Trigonal LaY2ScIn4 from first principles

The starting structure is a calculated one from the Alexandria database (agm004792984).

Method
We optimised the atoms and lattice with plane-wave r2SCAN in our DFT code, keeping the symmetry. We then ran the hybrid HSE06 (our DFT code) on the result. For comparison we relaxed it with PBEsol (our DFT code) and the machine-learned potential PET-OMAD-S.

Computing times, on virtual CPUs of a shared AMD EPYC server
Method | k-points | One run
r2SCAN (our DFT code) | 8×8×8 | 96 s on 1 CPU
r2SCAN (VASP) | 8×8×8 | not given
PBEsol (our DFT code) | 8×8×8 | 60 s on 1 CPU
r2SCAN+SOC (our DFT code) | 8×8×8 | 94 s on 2 CPUs
HSE06 (our DFT code) | 8×8×8 | 40 s on 16 CPUs
PET-OMAD-S | n/a | under 1 s on 1 CPU
One run is the wall time to compute the 8-atom cell from scratch, at fixed geometry with those k-points, plus any analysis of its bands, orbitals and charges, which differs between methods.

HSE06 tends to make a metal's bands too wide and its moments too large, so a GGA is often nearer to measurement. The density of states is a broadened average over interpolated bands, and can be 20% or more from the value at the Fermi level itself.

Structure
The crystal is trigonal (R-3m). Its primitive cell in JSON:
{"lattice_angstrom": [[5.313, 0.0, 0.0], [-2.6565, -4.6012, 0.0], [0.0, 3.0674, -8.7455]], "species": ["Sc", "Y", "Y", "In", "In", "In", "In", "La"], "fractional": [[0.5, 0.0, 0.5], [0.7513, 0.5026, 0.2539], [0.2487, 0.4974, 0.7461], [0.8711, 0.7422, 0.6133], [0.1289, 0.2578, 0.3867], [0.6201, 0.2403, 0.8604], [0.3799, 0.7597, 0.1396], [0.0, 0.0, 0.0]]}

Properties
Property | r2SCAN | HSE06 | PBEsol | PET-OMAD-S
Formation energy (eV/atom) | −0.567 | n/a | −0.498 | −0.501
Volume per atom (Å³) | 26.72 | n/a | 25.68 | 25.57
Bulk modulus (GPa) | n/a | n/a | 62 | 59
Density of states at E_F (states/eV per atom) | 0.59 | 0.48 | 0.63 | n/a
Shear modulus (GPa) | n/a | n/a | 22 | 13
Debye temperature from elasticity (K) | n/a | n/a | 207 | 160
Highest phonon at Γ (cm⁻¹) | n/a | n/a | 158 | 151

It has no band gap in r2SCAN. It has none in HSE06 either.

Stability
At 0 K, PBEsol finds no imaginary vibration at the zone centre.